Relaxed structures: NbC

Biaxial strain was applied to NbC in the (110) plane. Positive strain is tensile. The atoms and the rest of the lattice relaxed, so that the only stress is the imposed one.

NbC (Fm-3m), relaxed in MS-PBEl (VASP):
{"group": "Fm-3m", "cell": {"a": 4.474}, "sites": [["C", "4b", 0, 0, 0.5], ["Nb", "4a", 0, 0, 0]]}

NbC (Fm-3m), -1.6% biaxial strain in the (110) plane, relaxed in r2SCAN (our DFT code):
{"group": "Immm", "cell": {"a": 3.118, "b": 3.202, "c": 4.41}, "sites": [["C", "2c", 0, 0, 0.5], ["Nb", "2a", 0, 0, 0]]}

NbC (Fm-3m), -1.6% biaxial strain in the (110) plane, relaxed in PBEsol (our DFT code):
{"group": "Immm", "cell": {"a": 3.096, "b": 3.18, "c": 4.379}, "sites": [["C", "2c", 0, 0, 0.5], ["Nb", "2a", 0, 0, 0]]}

NbC (Fm-3m), -1.6% biaxial strain in the (110) plane, relaxed in MS-PBEl (VASP):
{"group": "Immm", "cell": {"a": 3.113, "b": 3.196, "c": 4.402}, "sites": [["C", "2c", 0, 0, 0.5], ["Nb", "2a", 0, 0, 0]]}

NbC (Fm-3m), -0.8% biaxial strain in the (110) plane, relaxed in r2SCAN (our DFT code):
{"group": "Immm", "cell": {"a": 3.144, "b": 3.185, "c": 4.446}, "sites": [["C", "2c", 0, 0, 0.5], ["Nb", "2a", 0, 0, 0]]}

NbC (Fm-3m), -0.8% biaxial strain in the (110) plane, relaxed in PBEsol (our DFT code):
{"group": "Immm", "cell": {"a": 3.121, "b": 3.163, "c": 4.414}, "sites": [["C", "2c", 0, 0, 0.5], ["Nb", "2a", 0, 0, 0]]}

NbC (Fm-3m), -0.8% biaxial strain in the (110) plane, relaxed in MS-PBEl (VASP):
{"group": "Immm", "cell": {"a": 3.138, "b": 3.179, "c": 4.438}, "sites": [["C", "2c", 0, 0, 0.5], ["Nb", "2a", 0, 0, 0]]}

NbC (Fm-3m), +0.8% biaxial strain in the (110) plane, relaxed in r2SCAN (our DFT code):
{"group": "Immm", "cell": {"a": 3.154, "b": 3.194, "c": 4.518}, "sites": [["C", "2c", 0, 0, 0.5], ["Nb", "2a", 0, 0, 0]]}

NbC (Fm-3m), +0.8% biaxial strain in the (110) plane, relaxed in PBEsol (our DFT code):
{"group": "Immm", "cell": {"a": 3.131, "b": 3.172, "c": 4.485}, "sites": [["C", "2c", 0, 0, 0.5], ["Nb", "2a", 0, 0, 0]]}

NbC (Fm-3m), +0.8% biaxial strain in the (110) plane, relaxed in MS-PBEl (VASP):
{"group": "Immm", "cell": {"a": 3.148, "b": 3.189, "c": 4.51}, "sites": [["C", "2c", 0, 0, 0.5], ["Nb", "2a", 0, 0, 0]]}

NbC (Fm-3m), +1.6% biaxial strain in the (110) plane, relaxed in r2SCAN (our DFT code):
{"group": "Immm", "cell": {"a": 3.14, "b": 3.22, "c": 4.553}, "sites": [["C", "2c", 0, 0, 0.5], ["Nb", "2a", 0, 0, 0]]}

NbC (Fm-3m), +1.6% biaxial strain in the (110) plane, relaxed in PBEsol (our DFT code):
{"group": "Immm", "cell": {"a": 3.117, "b": 3.197, "c": 4.521}, "sites": [["C", "2c", 0, 0, 0.5], ["Nb", "2a", 0, 0, 0]]}

NbC (Fm-3m), +1.6% biaxial strain in the (110) plane, relaxed in MS-PBEl (VASP):
{"group": "Immm", "cell": {"a": 3.134, "b": 3.214, "c": 4.545}, "sites": [["C", "2c", 0, 0, 0.5], ["Nb", "2a", 0, 0, 0]]}

NbC (Fm-3m), +1.6% biaxial strain in the (110) plane, other dimensions held, relaxed in r2SCAN (our DFT code):
{"group": "Immm", "cell": {"a": 3.169, "b": 3.22, "c": 4.553}, "sites": [["C", "2c", 0, 0, 0.5], ["Nb", "2a", 0, 0, 0]]}

NbC (Fm-3m), +1.6% biaxial strain in the (110) plane, other dimensions held, relaxed in PBEsol (our DFT code):
{"group": "Immm", "cell": {"a": 3.147, "b": 3.197, "c": 4.521}, "sites": [["C", "2c", 0, 0, 0.5], ["Nb", "2a", 0, 0, 0]]}

NbC (Fm-3m), +1.6% biaxial strain in the (110) plane, other dimensions held, relaxed in MS-PBEl (VASP):
{"group": "Immm", "cell": {"a": 3.164, "b": 3.214, "c": 4.546}, "sites": [["C", "2c", 0, 0, 0.5], ["Nb", "2a", 0, 0, 0]]}
